Relaxed structures from a DFT study of Sb on Zn's site in ZnTe (F-43m)

They can include metastable forms and reference structures, such as a clean host or a free molecule. Learned potentials proposed many of the starting structures, and made any amorphous part.

A periodic cell (SbTe27Zn26, charge +3), relaxed in r2SCAN+rVV10:
54
Lattice="9.1221 0 -9.1221 0 9.1221 -9.1221 9.1221 9.1221 0" pbc="T T T"
Te 13.708 13.705 -16.688
Te 16.659 16.627 -16.662
Te 10.783 10.758 -16.567
Te 7.607 10.624 -13.656
Te 13.687 10.685 -13.678
Te 10.673 13.701 -13.662
Te 16.699 13.698 -13.696
Te 13.684 16.713 -13.683
Te 10.64 7.595 -13.641
Zn 6.097 6.117 -12.147
Zn 9.12 9.127 -12.126
Zn 12.133 12.152 -12.125
Te 16.592 10.737 -10.787
Te 13.664 13.701 -10.672
Te 10.701 16.625 -10.713
Te 10.631 4.578 -10.625
Te 7.601 7.602 -10.639
Te 13.641 7.593 -10.644
Te 4.578 10.629 -10.624
Te 10.637 10.633 -10.638
Te 7.597 13.628 -10.648
Sb 9.133 0.075 -9.113
Zn 9.122 6.127 -9.12
Zn 6.115 9.128 -9.121
Zn 12.131 9.127 -9.12
Zn 9.123 12.135 -9.12
Zn 5.997 3.13 -9.03
Zn 3.105 6.011 -9
Te 7.611 4.578 -7.618
Te 4.595 7.598 -7.604
Te 10.641 7.602 -7.604
Te 7.606 10.633 -7.606
Te 13.663 10.628 -7.62
Te 10.643 13.63 -7.599
Zn 3.063 3.036 -6.067
Zn 6.065 6.053 -6.077
Zn 12.15 6.121 -6.093
Zn 9.124 9.126 -6.114
Zn 6.121 12.153 -6.108
Zn 6.013 0.099 -6.017
Zn 9.003 3.139 -5.98
Zn 0.123 6.011 -6.015
Zn 3.131 8.991 -5.986
Te 4.559 4.547 -4.563
Te 7.597 7.591 -4.608
Te 10.635 10.624 -4.589
Zn 3.111 0.099 -3.105
Zn 6.056 3.036 -3.055
Zn 0.118 3.13 -3.132
Zn 8.995 6.014 -3.105
Zn 5.995 8.986 -3.128
Zn 3.051 6.051 -3.049
Zn 3.133 3.138 -0.091
Zn 6.019 6.012 -0.125

A periodic cell (SbTe27Zn26, charge +1), relaxed in r2SCAN+rVV10:
54
Lattice="9.1221 0 -9.1221 0 9.1221 -9.1221 9.1221 9.1221 0" pbc="T T T"
Zn 15.149 15.182 -18.205
Te 10.684 10.691 -16.686
Te 13.651 13.632 -16.705
Te 16.441 16.591 -16.395
Zn 9.128 6.051 -15.121
Te 10.63 7.609 -13.656
Te 13.677 10.618 -13.689
Te 10.656 13.632 -13.712
Te 13.691 16.669 -13.674
Te 7.595 10.677 -13.628
Te 16.717 13.642 -13.649
Zn 12.187 6.117 -12.153
Zn 12.17 12.15 -12.156
Zn 9.158 15.185 -12.211
Zn 6.111 6.08 -12.134
Zn 9.123 9.145 -12.135
Te 10.973 16.588 -10.919
Te 16.643 10.781 -10.721
Te 13.72 13.641 -10.651
Te 10.654 4.596 -10.636
Te 7.609 7.607 -10.634
Te 13.689 7.615 -10.606
Te 4.615 10.676 -10.649
Te 10.643 10.656 -10.626
Te 7.638 13.759 -10.603
Sb 9.075 18.021 -9.168
Zn 3.128 6.047 -9.115
Zn 9.132 6.115 -9.112
Zn 6.108 9.146 -9.12
Zn 12.156 9.145 -9.107
Zn 9.13 12.188 -9.113
Zn 6.051 3.09 -9.032
Te 7.609 4.595 -7.589
Te 4.59 7.608 -7.613
Te 10.651 7.61 -7.592
Te 7.617 10.655 -7.6
Te 13.65 10.672 -7.576
Te 10.63 13.745 -7.615
Zn 3.031 3.126 -6.089
Zn 9.061 3.061 -6.059
Zn 6.093 6.117 -6.056
Zn 12.151 6.076 -6.089
Zn 3.057 9.069 -6.065
Zn 9.136 9.144 -6.087
Zn 6.088 12.149 -6.074
Zn 5.965 0.12 -5.94
Te 4.57 4.595 -4.551
Te 7.636 7.617 -4.552
Te 10.667 10.671 -4.593
Zn 3.179 0.117 -3.155
Zn 0.088 3.089 -3.071
Zn 6.067 9.092 -3.052
Zn 6.115 3.139 -3.007
Zn 3.066 3.065 -0.066

A periodic cell (SbTe27Zn26, charge -1, atomic moments summing to 0.9 μB), relaxed in r2SCAN+rVV10:
54
Lattice="9.1221 0 -9.1221 0 9.1221 -9.1221 9.1221 9.1221 0" pbc="T T T"
Te 10.487 10.462 -16.88
Te 13.579 13.582 -16.726
Te 16.214 16.548 -16.242
Zn 12.091 9.198 -15.277
Zn 15.169 12.169 -15.185
Zn 12.166 15.203 -15.2
Zn 9.044 6.089 -15.108
Te 10.642 13.586 -13.781
Te 10.616 7.63 -13.684
Te 13.673 10.59 -13.694
Te 13.675 16.754 -13.687
Te 7.611 10.736 -13.648
Te 16.708 13.601 -13.614
Zn 9.103 9.155 -12.156
Zn 12.183 12.168 -12.197
Zn 15.197 15.211 -12.174
Zn 9.061 2.996 -12.057
Zn 12.147 6.131 -12.149
Zn 15.261 9.204 -12.103
Te 11.106 16.565 -11.123
Te 13.756 13.604 -10.662
Te 10.641 4.566 -10.643
Te 7.597 7.604 -10.648
Te 13.676 7.632 -10.623
Te 4.598 10.737 -10.633
Te 10.629 10.68 -10.64
Te 7.611 13.79 -10.633
Te 16.842 10.516 -10.521
Zn 6.187 2.999 -9.182
Zn 3.144 6.088 -9.203
Sb 9.04 16.871 -9.178
Zn 12.028 2.958 -9.071
Zn 9.124 6.088 -9.121
Zn 15.088 6.059 -9.06
Zn 6.09 9.156 -9.141
Zn 12.154 9.161 -9.108
Zn 9.112 12.233 -9.133
Te 10.596 13.829 -7.652
Te 7.601 4.567 -7.603
Te 4.566 7.63 -7.626
Te 10.645 7.61 -7.6
Te 7.607 10.681 -7.614
Te 13.625 10.759 -7.624
Zn 9.175 2.96 -6.214
Zn 2.979 3.2 -6.142
Zn 6.099 6.132 -6.093
Zn 9.138 9.162 -6.089
Zn 5.919 0.265 -5.947
Te 4.552 4.625 -4.57
Te 7.623 7.633 -4.564
Te 10.622 10.757 -4.615
Zn 3.173 0.259 -3.196
Zn 9.189 6.065 -3.15
Zn 6.109 3.162 -3.014

A periodic cell (SbTe27Zn26, charge -3), relaxed in r2SCAN+rVV10:
54
Lattice="9.1221 0 -9.1221 0 9.1221 -9.1221 9.1221 9.1221 0" pbc="T T T"
Zn 15.141 15.165 -18.119
Te 10.439 10.563 -16.809
Te 16.816 16.691 -16.826
Te 13.564 13.646 -16.644
Zn 12.049 9.238 -15.259
Zn 9.185 12.147 -15.219
Zn 18.124 15.158 -15.165
Zn 15.119 12.153 -15.137
Zn 12.1 15.236 -15.009
Te 14.042 16.788 -14.066
Te 10.576 7.6 -13.687
Te 7.581 10.684 -13.672
Te 13.593 10.625 -13.62
Te 16.645 13.639 -13.593
Te 10.481 13.666 -13.615
Zn 9.067 9.131 -12.15
Zn 15.045 15.246 -12.153
Zn 12.116 6.14 -12.124
Zn 15.234 9.246 -12.066
Zn 12.104 12.233 -12.131
Zn 9.006 3.02 -12.023
Te 11.779 16.434 -11.869
Zn 9.074 15.349 -11.784
Te 10.588 4.6 -10.601
Te 7.523 7.604 -10.624
Te 13.67 7.605 -10.585
Te 10.586 10.631 -10.594
Te 4.53 10.728 -10.58
Te 16.774 10.587 -10.466
Te 7.478 13.583 -10.548
Te 13.588 13.716 -10.55
Sb 9.843 16.916 -9.883
Zn 15.183 12.189 -9.24
Zn 9.05 6.108 -9.052
Zn 5.976 9.105 -9.09
Zn 12.136 9.127 -9.068
Zn 11.78 15.393 -9.124
Zn 12.005 3.02 -9.007
Zn 9.035 12.123 -9.031
Te 7.537 4.564 -7.56
Te 4.441 7.59 -7.586
Te 13.663 10.703 -7.617
Te 10.609 7.604 -7.523
Te 7.518 10.579 -7.519
Te 10.566 13.608 -7.515
Zn 6.339 0.145 -6.368
Zn 3.012 3.068 -6.052
Zn 6.064 6.18 -6.069
Zn 9.086 9.101 -5.964
Te 4.527 4.605 -4.537
Te 10.584 10.735 -4.544
Te 7.565 7.591 -4.445
Zn 3.47 0.383 -3.465
Zn 6.032 3.062 -3.015

A periodic cell (SbTe27Zn26, charge -2, atomic moments summing to 0.5 μB), relaxed in r2SCAN+rVV10:
54
Lattice="9.1221 0 -9.1221 0 9.1221 -9.1221 9.1221 9.1221 0" pbc="T T T"
Zn 15.122 15.161 -18.151
Te 10.492 10.515 -16.842
Te 13.599 13.61 -16.682
Te 16.554 16.659 -16.556
Zn 9.228 12.137 -15.278
Zn 12.095 9.261 -15.223
Zn 15.165 12.145 -15.162
Zn 12.14 15.183 -15.12
Zn 18.155 15.164 -15.119
Te 13.856 16.736 -13.823
Te 10.61 7.62 -13.685
Te 7.627 10.711 -13.661
Te 10.558 13.645 -13.678
Te 13.642 10.651 -13.631
Te 16.683 13.618 -13.608
Zn 9.064 3.018 -12.061
Zn 12.15 6.153 -12.136
Zn 9.108 9.151 -12.14
Zn 15.251 9.245 -12.094
Zn 12.21 12.28 -12.123
Zn 15.138 15.141 -12.101
Te 11.573 16.319 -11.482
Te 10.635 4.589 -10.629
Te 7.574 7.606 -10.641
Te 13.698 7.624 -10.606
Te 4.576 10.736 -10.623
Te 10.64 10.669 -10.625
Te 7.57 13.691 -10.597
Te 16.847 10.55 -10.524
Te 13.691 13.679 -10.506
Sb 9.369 16.875 -9.609
Zn 15.284 12.147 -9.253
Zn 9.098 6.107 -9.092
Zn 6.04 9.134 -9.134
Zn 12.161 9.155 -9.091
Zn 9.102 12.18 -9.098
Zn 12.035 2.996 -9.04
Zn 2.473 6.676 -8.827
Te 7.598 4.554 -7.59
Te 10.652 7.603 -7.569
Te 4.528 7.657 -7.557
Te 7.578 10.635 -7.592
Te 13.681 10.718 -7.623
Te 10.588 13.693 -7.552
Zn 6.112 0.168 -6.107
Zn 3.041 3.109 -6.099
Zn 6.092 6.103 -6.091
Zn 9.122 9.132 -6.062
Te 10.617 10.731 -4.6
Te 4.553 4.605 -4.545
Te 7.577 7.639 -4.541
Zn 3.261 0.274 -3.282
Zn 6.101 3.106 -3.023
Zn 9.106 6.301 -2.861

A periodic cell (SbTe27Zn26, atomic moments summing to 0.5 μB), relaxed in r2SCAN+rVV10:
54
Lattice="9.1221 0 -9.1221 0 9.1221 -9.1221 9.1221 9.1221 0" pbc="T T T"
Zn 12.081 12.084 -18.166
Zn 15.138 15.19 -18.167
Te 10.476 10.482 -16.896
Te 13.624 13.617 -16.709
Te 16.417 16.579 -16.336
Zn 12.078 9.194 -15.293
Zn 9.206 12.085 -15.288
Zn 15.201 12.173 -15.188
Zn 12.19 15.206 -15.177
Zn 9.145 6.08 -15.087
Te 10.667 7.643 -13.651
Te 13.638 10.632 -13.732
Te 10.658 13.62 -13.741
Te 7.649 10.73 -13.616
Te 16.735 13.642 -13.633
Te 13.727 16.708 -13.642
Zn 15.171 9.165 -12.197
Zn 12.182 12.174 -12.169
Zn 9.201 15.199 -12.225
Zn 6.134 6.087 -12.115
Zn 12.195 6.143 -12.123
Zn 9.14 9.157 -12.132
Zn 6.153 12.283 -12.096
Te 11.035 16.581 -10.944
Te 16.637 10.79 -10.728
Te 10.696 4.594 -10.599
Te 7.634 7.622 -10.613
Te 13.714 7.647 -10.595
Te 4.633 10.732 -10.597
Te 10.664 10.676 -10.613
Te 13.737 13.643 -10.636
Te 7.672 13.795 -10.576
Zn 3.166 6.081 -9.102
Zn 9.151 6.108 -9.095
Zn 6.116 9.158 -9.106
Zn 12.176 9.163 -9.087
Zn 9.157 12.21 -9.091
Zn 6.097 3.106 -9.018
Te 4.6 7.644 -7.578
Te 10.678 7.618 -7.572
Te 7.636 10.675 -7.584
Te 13.672 10.698 -7.555
Te 10.653 13.779 -7.596
Te 7.651 4.593 -7.55
Zn 3.059 3.161 -6.063
Zn 9.163 9.163 -6.074
Zn 6.128 6.144 -6.049
Zn 6.008 0.172 -5.901
Te 10.694 10.695 -4.572
Te 4.604 4.627 -4.523
Te 7.653 7.651 -4.532
Zn 3.224 0.17 -3.111
Zn 0.106 3.102 -3.027
Sb 8.598 8.362 -0.528

A periodic cell (SbTe27Zn26, charge +2, atomic moments summing to 0.7 μB), relaxed in r2SCAN+rVV10:
54
Lattice="9.1221 0 -9.1221 0 9.1221 -9.1221 9.1221 9.1221 0" pbc="T T T"
Sb 9.129 9.124 -18.235
Te 13.691 13.683 -16.698
Te 10.76 10.769 -16.599
Te 16.588 16.609 -16.564
Te 10.643 7.605 -13.651
Te 7.608 10.644 -13.651
Te 13.684 10.649 -13.681
Te 10.665 13.683 -13.673
Te 16.717 13.685 -13.679
Te 13.688 16.703 -13.674
Zn 6.102 6.102 -12.142
Zn 9.124 9.133 -12.131
Zn 12.159 12.156 -12.14
Te 16.61 10.786 -10.763
Te 10.801 16.609 -10.778
Te 10.647 4.586 -10.629
Te 7.604 7.602 -10.638
Te 13.674 7.609 -10.625
Te 4.588 10.644 -10.628
Te 10.645 10.643 -10.637
Te 7.616 13.678 -10.627
Te 13.685 13.686 -10.649
Zn 9.127 6.12 -9.116
Zn 6.111 9.132 -9.117
Zn 12.146 9.139 -9.108
Zn 9.133 12.156 -9.112
Zn 6.026 3.12 -9.033
Zn 3.106 6.04 -9.044
Te 7.612 4.588 -7.597
Te 4.588 7.606 -7.598
Te 10.647 7.603 -7.596
Te 7.606 10.645 -7.599
Te 13.678 10.641 -7.598
Te 10.643 13.681 -7.6
Zn 3.056 3.065 -6.075
Zn 6.081 6.087 -6.06
Zn 12.156 6.104 -6.086
Zn 9.136 9.141 -6.099
Zn 6.103 12.156 -6.084
Zn 6.016 0.083 -5.993
Zn 9.04 3.117 -6.005
Zn 0.077 6.041 -6.015
Zn 3.095 9.04 -6.022
Te 4.566 4.561 -4.555
Te 7.62 7.608 -4.573
Te 10.654 10.642 -4.575
Zn 3.128 0.085 -3.103
Zn 0.1 3.12 -3.103
Zn 9.069 6.042 -3.082
Zn 6.038 9.049 -3.087
Zn 6.084 3.067 -3.032
Zn 3.063 6.085 -3.038
Zn 3.111 3.114 -0.071
Zn 6.038 6.04 -0.051

A periodic cell (SbTe27Zn26, atomic moments summing to 0.5 μB), relaxed in r2SCAN+rVV10:
54
Lattice="9.1221 0 -9.1221 0 9.1221 -9.1221 9.1221 9.1221 0" pbc="T T T"
Zn 12.067 12.054 -18.173
Zn 15.13 15.157 -18.191
Te 10.459 10.452 -16.93
Te 13.619 13.593 -16.723
Te 16.438 16.566 -16.391
Zn 12.054 9.188 -15.325
Zn 9.2 12.045 -15.319
Zn 12.19 15.186 -15.189
Zn 9.16 6.074 -15.121
Te 13.622 10.617 -13.77
Te 10.658 13.584 -13.773
Te 10.668 7.623 -13.668
Te 16.737 13.65 -13.667
Te 13.729 16.696 -13.668
Te 7.646 10.699 -13.631
Zn 9.197 15.152 -12.261
Zn 12.188 12.16 -12.191
Zn 6.135 6.083 -12.135
Zn 12.186 6.119 -12.141
Zn 9.142 9.132 -12.143
Zn 6.135 12.239 -12.119
Te 11.01 16.544 -10.95
Te 16.59 10.825 -10.796
Te 13.728 13.643 -10.657
Te 10.691 4.572 -10.616
Te 7.635 7.598 -10.625
Te 13.7 7.625 -10.62
Te 4.625 10.697 -10.611
Te 10.667 10.66 -10.635
Te 7.66 13.741 -10.607
Zn 3.156 6.06 -9.102
Zn 9.151 6.082 -9.104
Zn 6.119 9.134 -9.119
Zn 12.17 9.148 -9.105
Zn 9.157 12.188 -9.114
Zn 6.075 3.103 -9.038
Te 7.641 4.567 -7.57
Te 4.59 7.625 -7.593
Te 10.677 7.599 -7.586
Te 7.634 10.661 -7.601
Te 13.676 10.673 -7.573
Te 10.657 13.743 -7.609
Zn 3.06 3.128 -6.074
Zn 6.115 6.116 -6.078
Zn 9.159 9.149 -6.094
Zn 6.08 12.161 -6.079
Zn 6.018 0.143 -5.931
Te 7.646 7.621 -4.568
Te 10.691 10.668 -4.579
Te 4.598 4.602 -4.541
Zn 3.214 0.131 -3.12
Zn 0.105 3.107 -3.063
Zn 6.028 9.142 -3.122
Sb 8.496 8.359 -0.661

A periodic cell (SbTe27Zn26, atomic moments summing to 0.5 μB), relaxed in r2SCAN+rVV10:
54
Lattice="9.1221 0 -9.1221 0 9.1221 -9.1221 9.1221 9.1221 0" pbc="T T T"
Te 10.519 10.499 -16.823
Te 13.582 13.577 -16.712
Te 16.234 16.618 -16.258
Zn 12.106 9.136 -15.239
Zn 15.161 12.143 -15.183
Zn 9.002 6.103 -15.08
Te 10.635 13.568 -13.756
Te 10.586 7.636 -13.666
Te 13.66 10.579 -13.68
Te 13.674 16.688 -13.678
Te 7.57 10.742 -13.602
Te 16.69 13.582 -13.608
Zn 12.167 12.143 -12.171
Zn 9.111 2.997 -12.082
Zn 6.081 6.061 -12.138
Zn 12.116 6.139 -12.143
Zn 15.215 9.127 -12.127
Zn 9.085 9.165 -12.134
Te 11.117 16.584 -11.105
Te 10.616 4.572 -10.629
Te 7.583 7.604 -10.639
Te 13.643 7.628 -10.608
Te 16.794 10.517 -10.556
Te 4.614 10.742 -10.639
Te 10.606 10.682 -10.619
Te 13.757 13.566 -10.642
Te 7.633 13.861 -10.578
Zn 3.157 6.074 -9.198
Sb 9.067 17.293 -9.19
Zn 6.148 2.977 -9.095
Zn 12.055 2.981 -9.119
Zn 9.105 6.102 -9.107
Zn 6.087 9.159 -9.13
Zn 12.127 9.164 -9.096
Zn 9.108 12.241 -9.111
Zn 15.062 6.092 -9.023
Te 7.593 4.561 -7.596
Te 4.564 7.624 -7.621
Te 10.635 7.604 -7.589
Te 7.602 10.679 -7.609
Te 13.582 10.75 -7.582
Te 10.565 13.873 -7.646
Zn 9.1 2.972 -6.154
Zn 2.96 3.24 -6.118
Zn 6.088 6.13 -6.084
Zn 12.137 6.059 -6.08
Zn 9.127 9.159 -6.091
Zn 5.864 0.258 -5.881
Te 4.537 4.649 -4.551
Te 7.624 7.624 -4.563
Te 10.631 10.74 -4.619
Zn 3.217 0.252 -3.22
Zn 9.203 6.083 -3.14
Zn 6.11 3.234 -2.979

A periodic cell (SbTe27Zn26, charge -1), relaxed in r2SCAN+rVV10:
54
Lattice="9.1221 0 -9.1221 0 9.1221 -9.1221 9.1221 9.1221 0" pbc="T T T"
Zn 15.061 15.1 -18.182
Zn 12.107 12.15 -18.148
Te 10.528 10.654 -16.795
Te 13.595 13.63 -16.627
Te 16.43 16.567 -16.497
Zn 12.073 9.241 -15.286
Zn 9.318 12.214 -15.183
Zn 15.213 12.166 -15.178
Zn 9.105 6.089 -15.148
Zn 12.124 15.161 -15.056
Te 10.635 7.641 -13.695
Te 7.658 10.703 -13.675
Te 13.617 10.675 -13.713
Te 13.792 16.713 -13.688
Te 16.767 13.624 -13.63
Te 10.517 13.762 -13.583
Zn 12.158 6.14 -12.163
Zn 15.15 9.181 -12.246
Zn 3.258 9.273 -12.211
Zn 12.135 12.275 -12.227
Zn 6.134 6.067 -12.121
Zn 9.131 9.169 -12.138
Te 11.21 16.36 -11.218
Te 16.74 10.606 -10.689
Te 10.678 4.592 -10.616
Te 7.634 7.614 -10.615
Te 13.709 7.612 -10.638
Te 4.618 10.726 -10.584
Te 10.679 10.676 -10.635
Te 7.527 13.636 -10.562
Te 13.815 13.566 -10.624
Sb 8.978 17.419 -9.592
Zn 3.196 6.098 -9.177
Zn 6.19 3.004 -9.055
Zn 9.146 6.11 -9.073
Zn 12.18 9.137 -9.118
Zn 6.122 9.156 -9.102
Zn 9.166 12.187 -9.104
Te 7.648 4.563 -7.562
Te 10.703 7.602 -7.56
Te 4.558 7.657 -7.596
Te 7.657 10.66 -7.57
Te 13.687 10.668 -7.585
Te 10.655 13.793 -7.647
Zn 3.036 3.133 -6.122
Zn 6.068 6.09 -6.122
Zn 9.193 9.146 -6.061
Zn 6.075 0.118 -5.987
Te 4.561 4.593 -4.559
Te 7.555 7.653 -4.631
Te 10.719 10.679 -4.565
Zn 6.101 3.064 -3.064
Zn 0.088 3.041 -2.999
Zn 8.536 6.69 -2.44

A periodic cell (SbTe64Zn63, charge +1), relaxed in r2SCAN+rVV10:
128
Lattice="-12.1628 0 12.1628 0 12.1628 12.1628 -12.1628 12.1628 0" pbc="T T T"
Zn -6.065 6.059 0.015
Zn -9.039 9.043 0.011
Zn -3.105 3.09 0.066
Zn -9.123 6.091 3.04
Zn -6.071 9.112 3.047
Zn -6.102 3.059 3.056
Zn -0.067 3.071 3.088
Zn -3.048 6.095 3.054
Zn -12.151 9.043 3.122
Zn -9.087 12.094 3.072
Zn -3.163 0.057 3.167
Te -4.561 4.563 4.565
Te -7.601 7.601 4.562
Te -10.653 10.629 4.577
Te -13.695 13.679 4.595
Zn -6.08 0.001 6.083
Zn -9.106 3.059 6.061
Zn -3.052 3.062 6.106
Zn -12.146 6.059 6.097
Zn -6.077 6.091 6.086
Zn -0.013 6.052 6.061
Zn -15.202 9.104 6.102
Zn -9.116 9.113 6.091
Zn -3.041 9.117 6.08
Zn -6.089 12.136 6.074
Zn -12.166 12.156 6.106
Zn -9.126 15.182 6.082
Te -7.598 4.563 7.602
Te -10.645 7.598 7.605
Te -4.556 7.603 7.607
Te -13.687 10.633 7.607
Te -7.604 10.636 7.608
Te -16.723 13.677 7.602
Te -10.644 13.677 7.609
Te -13.683 16.726 7.615
Zn -8.995 0.057 9
Zn -12.096 3.09 9.057
Zn -6.056 3.062 9.11
Zn -15.194 6.075 9.13
Zn -9.109 6.096 9.114
Zn -3.03 6.101 9.133
Zn -18.224 9.104 9.123
Zn -12.162 9.123 9.125
Zn -6.083 9.117 9.122
Zn -3.086 12.114 9.077
Zn -15.202 12.163 9.123
Zn -9.126 12.159 9.127
Zn -12.165 15.201 9.128
Zn -6.089 15.187 9.121
Zn -9.117 18.216 9.114
Te -10.64 4.573 10.639
Te -13.683 7.599 10.642
Te -7.601 7.599 10.648
Te -16.718 10.633 10.638
Te -10.644 10.637 10.646
Te -19.73 13.679 10.628
Te -13.682 13.676 10.643
Te -7.607 13.678 10.645
Te -16.711 16.726 10.643
Te -10.641 16.717 10.643
Te -4.568 10.636 10.656
Te -13.666 19.783 10.659
Zn -9.072 3.073 12.092
Zn -6.102 6.052 12.15
Sb -12.185 24.17 12.14
Zn -12.162 6.099 12.162
Zn -15.2 9.122 12.164
Zn -9.125 9.123 12.162
Zn -3.119 9.052 12.164
Zn -18.22 12.157 12.158
Zn -12.162 12.161 12.163
Zn -6.104 12.158 12.168
Zn -15.197 15.201 12.161
Zn -9.127 15.201 12.166
Zn -12.161 18.234 12.165
Te -13.685 4.573 13.685
Te -16.72 7.598 13.68
Te -10.641 7.598 13.684
Te -19.746 10.627 13.67
Te -13.68 10.637 13.681
Te -7.606 10.634 13.689
Te -16.716 13.677 13.681
Te -10.642 13.677 13.684
Te -4.59 13.679 13.699
Te -19.768 16.702 13.683
Te -13.682 16.717 13.685
Te -7.608 16.723 13.685
Te -16.766 19.709 13.701
Te -10.647 19.77 13.678
Te -22.709 13.788 13.774
Te -13.945 22.615 13.957
Zn -9.134 6.067 15.192
Zn -12.163 9.122 15.201
Zn -6.104 9.102 15.202
Zn -15.198 12.159 15.199
Zn -9.123 12.163 15.203
Zn -18.244 15.182 15.2
Zn -12.16 15.201 15.199
Zn -15.211 18.216 15.209
Te -13.677 7.599 16.724
Te -16.718 10.636 16.721
Te -10.637 10.634 16.719
Te -19.765 13.662 16.723
Te -13.68 13.678 16.719
Te -7.6 13.677 16.725
Te -22.805 16.702 16.72
Te -16.733 16.695 16.726
Te -10.64 16.723 16.718
Te -19.772 19.729 16.718
Te -13.7 19.709 16.764
Te -16.762 22.759 16.762
Zn -9.124 9.103 18.222
Zn -12.158 12.158 18.222
Zn -15.204 15.187 18.237
Zn -18.245 18.224 18.243
Te -16.738 13.668 19.75
Te -10.626 13.679 19.736
Te -22.789 19.71 19.723
Te -19.726 22.759 19.726
Te -13.67 10.636 19.757
Te -19.763 16.696 19.755
Te -13.689 16.715 19.758
Te -16.72 19.732 19.768
Zn -12.162 9.054 21.208
Te -22.53 22.615 22.544
Te -13.803 13.826 22.685
Te -16.73 16.716 22.799
Te -19.724 19.709 22.787

A periodic cell (SbTe64Zn63, charge -1), relaxed in r2SCAN+rVV10:
128
Lattice="-12.1628 0 12.1628 0 12.1628 12.1628 -12.1628 12.1628 0" pbc="T T T"
Sb -11.655 11.536 0.216
Zn -9.809 9.782 0.663
Zn -0.072 3.079 3.013
Zn -6.063 9.083 3.027
Zn -3.12 0.069 3.056
Te -10.655 10.632 4.523
Te -4.565 4.566 4.552
Te -7.607 7.599 4.557
Te -13.691 13.684 4.552
Zn -3.045 3.055 6.079
Zn -6.083 6.088 6.076
Zn -9.138 9.134 6.06
Zn -12.161 12.145 6.055
Zn -6.06 12.146 6.095
Zn -9.142 15.229 6.094
Te -7.609 4.563 7.592
Te -10.648 7.604 7.59
Te -4.565 7.608 7.592
Te -13.701 10.644 7.584
Te -7.61 10.638 7.593
Te -16.727 13.675 7.573
Te -10.659 13.676 7.585
Te -13.684 16.727 7.594
Zn -6.078 3.039 9.095
Zn -9.129 6.09 9.111
Zn -3.031 6.108 9.112
Zn -12.184 9.121 9.106
Zn -6.078 9.135 9.119
Zn -15.22 12.169 9.118
Zn -9.127 12.173 9.111
Zn -12.16 15.212 9.12
Te -10.676 4.577 10.606
Te -13.712 7.602 10.618
Te -7.607 7.607 10.633
Te -16.753 10.626 10.601
Te -10.656 10.643 10.623
Te -4.562 10.67 10.621
Te -19.794 13.682 10.585
Te -13.687 13.683 10.639
Te -7.608 13.691 10.628
Te -16.721 16.724 10.613
Te -10.633 16.74 10.615
Te -13.673 19.808 10.614
Zn -9.116 3.09 12.088
Zn -12.185 6.095 12.143
Zn -6.098 6.059 12.133
Zn -15.238 9.13 12.147
Zn -9.137 9.13 12.148
Zn -3.106 9.097 12.129
Zn -18.269 12.161 12.101
Zn -12.178 18.244 12.117
Zn -12.171 12.165 12.16
Zn -6.092 12.173 12.153
Zn -15.223 15.204 12.155
Zn -9.132 15.222 12.154
Te -16.741 7.575 13.648
Te -13.729 4.585 13.653
Te -10.661 7.609 13.666
Te -13.699 10.637 13.668
Te -7.615 10.647 13.671
Te -19.708 10.679 13.734
Te -16.756 13.674 13.651
Te -10.645 13.685 13.676
Te -4.586 13.722 13.657
Te -19.771 16.72 13.658
Te -13.699 16.73 13.661
Te -7.587 16.729 13.655
Te -16.76 19.723 13.656
Te -22.661 13.813 13.806
Te -10.708 19.689 13.752
Te -13.898 22.607 13.913
Zn -15.22 6.112 15.193
Zn -9.133 6.083 15.166
Zn -12.175 9.133 15.202
Zn -6.105 9.103 15.172
Zn -15.225 12.169 15.179
Zn -9.129 12.172 15.207
Zn -18.266 15.191 15.185
Zn -12.175 15.214 15.186
Zn -6.107 15.218 15.198
Zn -15.221 18.236 15.194
Zn -9.092 18.216 15.196
Zn -21.188 12.197 15.28
Zn -12.226 21.147 15.319
Te -13.691 7.606 16.721
Te -16.73 10.637 16.708
Te -10.65 10.645 16.722
Te -13.704 13.689 16.693
Te -7.599 13.681 16.724
Te -22.808 16.699 16.673
Te -16.749 16.712 16.697
Te -10.639 16.718 16.711
Te -19.778 19.752 16.695
Te -16.738 22.786 16.699
Te -19.726 13.718 16.8
Te -13.749 19.681 16.825
Zn -12.16 6.037 18.184
Zn -15.206 9.148 18.239
Zn -9.13 9.113 18.239
Zn -12.181 12.176 18.225
Zn -15.226 15.205 18.223
Zn -9.133 15.208 18.232
Zn -18.263 18.233 18.224
Zn -18.213 24.299 18.19
Zn -12.152 18.206 18.266
Zn -15.255 21.277 18.276
Te -10.705 13.746 19.733
Te -13.713 16.727 19.742
Te -22.808 19.679 19.687
Te -19.699 22.789 19.681
Te -13.729 10.694 19.755
Te -16.729 13.682 19.753
Te -19.788 16.743 19.762
Te -16.782 19.765 19.765
Zn -12.187 9.102 21.131
Zn -9.09 12.228 21.09
Zn -18.26 15.21 21.246
Zn -15.237 18.25 21.248
Zn -15.175 12.279 21.335
Zn -12.279 15.208 21.311
Zn -21.206 18.33 21.332
Zn -18.352 21.199 21.335
Te -22.34 22.395 22.304
Te -16.756 16.736 22.76
Te -13.708 13.743 22.854
Te -19.843 19.823 22.941
Zn -15.241 15.242 24.25
Zn -18.276 18.26 24.209
